Relaxed structures: Ag2HgSnSe2Te2

In Ag2HgSnSe2Te2, one Hg atom in 4 was replaced by Cd or Bi. All runs used one cell of 32 atoms, in which the atoms and the lattice relaxed.

Ag2HgSnSe2Te2 (Fmm2), relaxed in HSEsol:
{"group": "Fmm2", "cell": {"a": 8.618, "b": 8.872, "c": 12.499}, "sites": [["Ag", "8b", 0.25, 0.25, 0.4984], ["Hg", "4a", 0, 0, 0.764], ["Se", "8d", 0.2411, 0, 0.388], ["Sn", "4a", 0, 0, 0.2681], ["Te", "8c", 0, 0.2448, 0.1347]]}

Cd substituting for Hg in Ag2HgSnSe2Te2 (Fmm2), 1 in 4, relaxed in r2SCAN:
{"group": "Imm2", "cell": {"a": 8.992, "b": 17.489, "c": 12.62}, "sites": [["Ag", "8e", 0.2488, 0.3753, 0.9981], ["Ag", "8e", 0.2499, 0.1245, 0.9985], ["Cd", "2a", 0, 0, 0.2702], ["Hg", "2b", 0, 0.5, 0.2634], ["Hg", "4d", 0, 0.2498, 0.7628], ["Se", "4d", 0, 0.1202, 0.8883], ["Se", "4d", 0, 0.1299, 0.3886], ["Se", "4d", 0, 0.3698, 0.3885], ["Se", "4d", 0, 0.3799, 0.8874], ["Sn", "2a", 0, 0, 0.7689], ["Sn", "2b", 0, 0.5, 0.7669], ["Sn", "4d", 0, 0.2501, 0.2681], ["Te", "4c", 0.2439, 0, 0.6342], ["Te", "4c", 0.2469, 0.5, 0.6355], ["Te", "8e", 0.2438, 0.25, 0.1335]]}

Cd substituting for Hg in Ag2HgSnSe2Te2 (Fmm2), 1 in 4, relaxed in PBEsol:
{"group": "Imm2", "cell": {"a": 8.906, "b": 17.397, "c": 12.396}, "sites": [["Ag", "8e", 0.2492, 0.1246, 0.0019], ["Ag", "8e", 0.2499, 0.3753, 0.0012], ["Cd", "2b", 0, 0.5, 0.7297], ["Hg", "2a", 0, 0, 0.7344], ["Hg", "4d", 0, 0.2503, 0.2353], ["Se", "4d", 0, 0.1213, 0.1102], ["Se", "4d", 0, 0.1289, 0.6091], ["Se", "4d", 0, 0.3712, 0.6094], ["Se", "4d", 0, 0.3786, 0.1093], ["Sn", "2a", 0, 0, 0.2333], ["Sn", "2b", 0, 0.5, 0.2319], ["Sn", "4d", 0, 0.2498, 0.7326], ["Te", "4c", 0.2466, 0.5, 0.3686], ["Te", "4c", 0.249, 0, 0.3675], ["Te", "8e", 0.2465, 0.2498, 0.8693]]}

Cd substituting for Hg in Ag2HgSnSe2Te2 (Fmm2), 1 in 4, relaxed in HSE06:
{"group": "Imm2", "cell": {"a": 8.978, "b": 17.455, "c": 12.725}, "sites": [["Ag", "8e", 0.2487, 0.3752, 0.9987], ["Ag", "8e", 0.2499, 0.1244, 0.999], ["Cd", "2a", 0, 0, 0.2694], ["Hg", "2b", 0, 0.5, 0.2627], ["Hg", "4d", 0, 0.2498, 0.7622], ["Se", "4d", 0, 0.12, 0.8862], ["Se", "4d", 0, 0.1305, 0.387], ["Se", "4d", 0, 0.3698, 0.3865], ["Se", "4d", 0, 0.3802, 0.8855], ["Sn", "2a", 0, 0, 0.7685], ["Sn", "2b", 0, 0.5, 0.7668], ["Sn", "4d", 0, 0.2502, 0.2681], ["Te", "4c", 0.2433, 0, 0.6358], ["Te", "4c", 0.2458, 0.5, 0.637], ["Te", "8e", 0.2432, 0.2499, 0.1355]]}

Bi substituting for Hg in Ag2HgSnSe2Te2 (Fmm2), 1 in 4, relaxed in r2SCAN:
{"group": "Imm2", "cell": {"a": 9.036, "b": 18.118, "c": 12.32}, "sites": [["Ag", "8e", 0.2455, 0.3755, 0.999], ["Ag", "8e", 0.2464, 0.1255, 0.0022], ["Bi", "2b", 0, 0.5, 0.7007], ["Hg", "2a", 0, 0, 0.7436], ["Hg", "4d", 0, 0.2526, 0.2361], ["Se", "4d", 0, 0.1221, 0.1159], ["Se", "4d", 0, 0.1226, 0.6098], ["Se", "4d", 0, 0.3519, 0.608], ["Se", "4d", 0, 0.3811, 0.1154], ["Sn", "2a", 0, 0, 0.2287], ["Sn", "2b", 0, 0.5, 0.2344], ["Sn", "4d", 0, 0.2385, 0.7336], ["Te", "4c", 0.2429, 0.5, 0.8627], ["Te", "4c", 0.243, 0.5, 0.3751], ["Te", "8e", 0.2441, 0.2493, 0.8694]]}

Bi substituting for Hg in Ag2HgSnSe2Te2 (Fmm2), 1 in 4, relaxed in PBEsol:
{"group": "Imm2", "cell": {"a": 8.937, "b": 18.006, "c": 12.106}, "sites": [["Ag", "8e", 0.2457, 0.3754, 0.9978], ["Ag", "8e", 0.2466, 0.1249, 0.0031], ["Bi", "2b", 0, 0.5, 0.6981], ["Hg", "2a", 0, 0, 0.7408], ["Hg", "4d", 0, 0.253, 0.2353], ["Se", "4d", 0, 0.1214, 0.6064], ["Se", "4d", 0, 0.124, 0.115], ["Se", "4d", 0, 0.3522, 0.6055], ["Se", "4d", 0, 0.3797, 0.1127], ["Sn", "2a", 0, 0, 0.2289], ["Sn", "2b", 0, 0.5, 0.2344], ["Sn", "4d", 0, 0.2378, 0.7345], ["Te", "4c", 0.2416, 0.5, 0.866], ["Te", "4c", 0.2456, 0.5, 0.3776], ["Te", "8e", 0.2465, 0.2487, 0.8728]]}

Bi substituting for Hg in Ag2HgSnSe2Te2 (Fmm2), 1 in 4, relaxed in HSE06:
{"group": "Imm2", "cell": {"a": 9.024, "b": 18.058, "c": 12.45}, "sites": [["Ag", "8e", 0.2448, 0.1246, 0.0008], ["Ag", "8e", 0.2469, 0.3742, 0.9989], ["Bi", "2a", 0, 0, 0.2957], ["Hg", "2b", 0, 0.5, 0.2569], ["Hg", "4d", 0, 0.2482, 0.7635], ["Se", "4d", 0, 0.1187, 0.8823], ["Se", "4d", 0, 0.1475, 0.3895], ["Se", "4d", 0, 0.3768, 0.3878], ["Se", "4d", 0, 0.3782, 0.8836], ["Sn", "2a", 0, 0, 0.765], ["Sn", "2b", 0, 0.5, 0.7717], ["Sn", "4d", 0, 0.261, 0.2662], ["Te", "4c", 0.2429, 0, 0.6272], ["Te", "4c", 0.2444, 0, 0.139], ["Te", "8e", 0.2437, 0.2506, 0.1326]]}

Bi substituting for Hg in Ag2HgSnSe2Te2 (Fmm2), 1 in 4, relaxed in HSEsol:
{"group": "Imm2", "cell": {"a": 8.908, "b": 17.885, "c": 12.178}, "sites": [["Ag", "8e", 0.245, 0.1243, 0.0021], ["Ag", "8e", 0.2475, 0.3747, 0.9972], ["Bi", "2a", 0, 0, 0.3011], ["Hg", "2b", 0, 0.5, 0.2579], ["Hg", "4d", 0, 0.2475, 0.7646], ["Se", "4d", 0, 0.1192, 0.884], ["Se", "4d", 0, 0.1487, 0.3905], ["Se", "4d", 0, 0.3774, 0.8835], ["Se", "4d", 0, 0.3781, 0.3901], ["Sn", "2a", 0, 0, 0.7648], ["Sn", "2b", 0, 0.5, 0.771], ["Sn", "4d", 0, 0.2625, 0.2654], ["Te", "4c", 0.2423, 0, 0.1384], ["Te", "4c", 0.2441, 0, 0.6251], ["Te", "8e", 0.2451, 0.2511, 0.1305]]}
